Relaxed structures: InAlSe2

Films of InAlSe2 were cut with (001), (010) or (100) faces. Each has the bulk's composition, and bare surfaces. Indices refer to the conventional cell of the ordered crystal (C2/c). The in-plane lattice was held at the bulk's, and all atoms relaxed.

InAlSe2 (C2/c), relaxed in r2SCAN:
{"group": "C2/c", "cell": {"a": 10.365, "b": 8.514, "c": 6.143, "beta": 126.11}, "sites": [["Al", "4e", 0, 0.4921, 0.25], ["In", "4e", 0, 0.0688, 0.75], ["Se", "8f", 0.1552, 0.3461, 0.1463]]}

InAlSe2 (C2/c), relaxed in r2SCAN+rVV10:
{"group": "C2/c", "cell": {"a": 10.229, "b": 8.307, "c": 6.142, "beta": 126.65}, "sites": [["Al", "4e", 0, 0.4925, 0.75], ["In", "4e", 0, 0.0575, 0.25], ["Se", "8f", 0.1587, 0.3426, 0.165]]}

The (001) surface of InAlSe2 (C2/c), 9.8 Å film, relaxed in r2SCAN:
16
Lattice="6.7223 0.0708 0 -1.4002 6.5753 0 0 0 21.1792" pbc="T T F"
Se 2.76 4.883 6.255
In 5.358 6.033 6.881
Al 3.599 3.052 7.287
Se 5.854 2.464 7.369
In 1.106 5.02 8.838
Se 2.57 1.812 8.963
Al 4.927 1.532 9.413
Se 4.178 5.83 9.775
Se 5.773 2.563 11.404
Al 6.424 0.286 11.767
Se 0.658 6.511 12.216
In 2.122 3.303 12.341
Se 4.096 5.93 13.81
Al -0.371 5.271 13.893
In 4.593 2.36 14.298
Se 0.468 3.44 14.924

The (001) surface of InAlSe2 (C2/c), 9.8 Å film, relaxed in PBEsol:
16
Lattice="6.4637 -0.0001 0 -1.4129 6.3074 0 0 0 21.1792" pbc="T T F"
Se 2.432 4.783 6.277
In 5.081 5.785 6.862
Se 5.561 2.376 7.366
Al 3.291 2.987 7.353
In 0.823 4.769 8.978
Se 2.299 1.719 9.051
Al 4.676 1.428 9.422
Se 3.926 5.453 9.779
Se 5.558 2.481 11.4
Al 6.221 0.198 11.757
Se 0.721 6.215 12.128
In 2.197 3.165 12.202
Al -0.271 4.946 13.826
Se 3.922 5.557 13.813
In 4.403 2.149 14.317
Se 0.588 3.151 14.903

The (001) surface of InAlSe2 (C2/c), 9.8 Å film, relaxed in r2SCAN+rVV10:
16
Lattice="6.5888 0.0444 0 -1.3968 6.4392 0 0 0 21.1792" pbc="T T F"
Se 2.604 4.805 6.275
In 5.233 5.88 6.866
Al 3.441 2.967 7.286
Se 5.703 2.393 7.356
In 0.984 4.864 8.924
Se 2.44 1.739 8.99
Al 4.803 1.474 9.414
Se 4.069 5.645 9.791
Se 5.653 2.532 11.388
Al 6.316 0.263 11.765
Se 0.693 6.394 12.189
In 2.15 3.268 12.255
Se 4.02 5.784 13.823
Al -0.308 5.165 13.893
In 4.489 2.297 14.313
Se 0.529 3.327 14.905

The (001) surface of InAlSe2 (C2/c), 9.8 Å film, relaxed in HSE06:
16
Lattice="6.7815 0.0909 0 -1.3936 6.6374 0 0 0 21.1792" pbc="T T F"
Se 2.813 4.933 6.231
In 5.401 6.124 6.822
Al 3.67 3.133 7.302
Se 5.922 2.543 7.389
In 1.164 5.099 8.842
Se 2.638 1.876 8.963
Al 4.991 1.58 9.412
Se 4.234 5.933 9.751
Se 5.827 2.574 11.429
Al 6.464 0.29 11.767
Se 0.643 6.54 12.216
In 2.116 3.317 12.337
Se 4.14 5.964 13.79
Al -0.39 5.283 13.877
In 4.661 2.383 14.357
Se 0.467 3.483 14.949

The (010) surface of InAlSe2 (C2/c), 12.1 Å film, relaxed in r2SCAN:
24
Lattice="8.3746 0.0473 0 -0.0076 6.1435 0 0 0 23.7" pbc="T T F"
Se 6.998 3.146 6.413
Se 1.365 6.116 6.413
Al -0.002 1.536 7.543
In 4.185 1.56 7.636
Al -0.006 4.608 7.649
In 4.182 4.631 8.117
Se 7.044 0.081 8.941
Se 1.327 3.038 8.941
Se 5.467 3.129 10.517
Se 2.897 6.134 10.517
In -0.002 1.536 11.212
Al 4.185 1.56 11.797
Al 4.182 4.631 11.903
In -0.006 4.608 12.488
Se 5.47 0.057 13.183
Se 2.9 3.062 13.183
Se 7.04 3.153 14.759
Se 1.323 6.11 14.759
In 4.185 1.56 15.583
Al -0.002 1.536 16.051
In 4.182 4.631 16.064
Al -0.006 4.608 16.157
Se 7.002 0.075 17.287
Se 1.369 3.044 17.287

The (010) surface of InAlSe2 (C2/c), 12.1 Å film, relaxed in PBEsol:
24
Lattice="8.023 0.0002 0 -0.042 6.1746 0 0 0 23.7" pbc="T T F"
Se 6.654 3.103 6.573
Se 1.306 6.159 6.573
Al -0.01 1.544 7.754
Al -0.031 4.631 7.829
In 4.001 1.544 7.953
In 3.98 4.631 8.019
Se 6.695 0.017 9.139
Se 1.307 3.07 9.139
Se 5.281 3.107 10.514
Se 2.679 6.155 10.514
In -0.01 1.544 11.448
Al 4.001 1.544 11.83
Al 3.98 4.631 11.87
In -0.031 4.631 12.252
Se 5.302 0.02 13.186
Se 2.7 3.068 13.186
Se 6.674 3.105 14.561
Se 1.286 6.158 14.561
In 4.001 1.544 15.681
In 3.98 4.631 15.747
Al -0.01 1.544 15.871
Al -0.031 4.631 15.946
Se 6.675 0.016 17.127
Se 1.327 3.072 17.127

The (010) surface of InAlSe2 (C2/c), 12.1 Å film, relaxed in r2SCAN+rVV10:
24
Lattice="8.2073 0.0103 0 -0.0345 6.1418 0 0 0 23.7" pbc="T T F"
Se 6.833 3.103 6.486
Se 1.323 6.12 6.486
Al -0.009 1.535 7.635
Al -0.026 4.606 7.736
In 4.095 1.541 7.773
In 4.078 4.612 8.068
Se 6.884 0.037 9.034
Se 1.306 3.044 9.034
Se 5.367 3.105 10.516
Se 2.788 6.118 10.516
In -0.009 1.535 11.317
Al 4.095 1.541 11.812
Al 4.078 4.612 11.888
In -0.026 4.606 12.383
Se 5.385 0.034 13.184
Se 2.805 3.047 13.184
Se 6.867 3.108 14.666
Se 1.289 6.115 14.666
In 4.095 1.541 15.632
In 4.078 4.612 15.927
Al -0.009 1.535 15.964
Al -0.026 4.606 16.065
Se 6.85 0.032 17.214
Se 1.34 3.049 17.214

The (010) surface of InAlSe2 (C2/c), 12.1 Å film, relaxed in HSE06:
24
Lattice="8.4238 0.0629 0 0.0037 6.1602 0 0 0 23.7" pbc="T T F"
Se 7.048 3.171 6.396
Se 1.381 6.132 6.396
Al 0.001 1.54 7.516
In 4.213 1.571 7.551
Al 0.003 4.62 7.623
In 4.215 4.652 8.168
Se 7.089 0.098 8.904
Se 1.337 3.045 8.904
Se 5.498 3.146 10.526
Se 2.931 6.157 10.526
In 0.001 1.54 11.174
Al 4.213 1.571 11.789
Al 4.215 4.652 11.911
In 0.003 4.62 12.526
Se 5.496 0.066 13.174
Se 2.929 3.077 13.174
Se 7.091 3.178 14.796
Se 1.338 6.125 14.796
In 4.213 1.571 15.532
Al 0.001 1.54 16.077
In 4.215 4.652 16.149
Al 0.003 4.62 16.184
Se 7.047 0.091 17.304
Se 1.379 3.052 17.304

The (100) surface of InAlSe2 (C2/c), 12.0 Å film, relaxed in r2SCAN:
24
Lattice="8.5145 0 0 0 6.1434 0 0 0 23.6466" pbc="T T F"
Se 7.203 3.025 6.544
Se 1.311 6.097 6.544
In 3.805 0.522 7.82
Al 8.486 1.47 7.844
In 4.709 3.593 7.82
Al 0.029 4.542 7.844
Se 1.331 2.987 9.123
Se 7.183 6.059 9.123
Se 5.595 3.007 10.549
Se 2.919 6.078 10.549
In 0.034 1.481 11.823
Al 4.235 1.481 11.823
Al 4.28 4.553 11.823
In 8.48 4.553 11.823
Se 2.919 3.028 13.098
Se 5.595 6.1 13.098
Se 7.183 3.048 14.524
Se 1.331 6.119 14.524
Al 8.486 1.493 15.802
In 3.805 2.441 15.827
Al 0.029 4.565 15.802
In 4.709 5.513 15.827
Se 1.311 3.01 17.103
Se 7.203 6.081 17.103

The (100) surface of InAlSe2 (C2/c), 12.0 Å film, relaxed in PBEsol:
24
Lattice="8.0804 0 0 0 6.1747 0 0 0 23.6466" pbc="T T F"
Se 6.811 3.047 6.571
Se 1.27 6.135 6.571
In 3.733 0.595 7.898
Al 8.049 1.483 7.896
In 4.347 3.682 7.898
Al 0.032 4.57 7.896
Se 1.331 3.006 9.2
Se 6.749 6.094 9.2
Se 5.373 3.015 10.536
Se 2.707 6.103 10.536
Al 4.007 1.489 11.823
In 8.073 1.489 11.823
In 0.007 4.576 11.823
Al 4.074 4.576 11.823
Se 2.707 3.05 13.111
Se 5.373 6.137 13.111
Se 6.749 3.059 14.447
Se 1.331 6.146 14.447
In 3.733 2.383 15.748
In 4.347 5.471 15.748
Al 8.049 1.495 15.75
Al 0.032 4.582 15.75
Se 1.27 3.018 17.076
Se 6.811 6.105 17.076

The (100) surface of InAlSe2 (C2/c), 12.0 Å film, relaxed in r2SCAN+rVV10:
24
Lattice="8.3063 0 0 0 6.1421 0 0 0 23.6466" pbc="T T F"
Se 6.998 3.022 6.581
Se 1.308 6.093 6.581
In 3.846 0.351 7.853
Al 8.289 1.475 7.874
In 4.46 3.422 7.853
Al 0.017 4.546 7.874
Se 1.329 3.001 9.161
Se 6.977 6.072 9.161
Se 5.475 3.004 10.535
Se 2.831 6.075 10.535
Al 4.128 1.481 11.823
In 8.264 1.481 11.823
In 0.043 4.552 11.823
Al 4.178 4.552 11.823
Se 2.831 3.029 13.111
Se 5.475 6.1 13.111
Se 6.977 3.032 14.485
Se 1.329 6.103 14.485
Al 8.289 1.487 15.773
In 3.846 2.611 15.793
Al 0.017 4.558 15.773
In 4.46 5.682 15.793
Se 1.308 3.011 17.066
Se 6.998 6.082 17.066
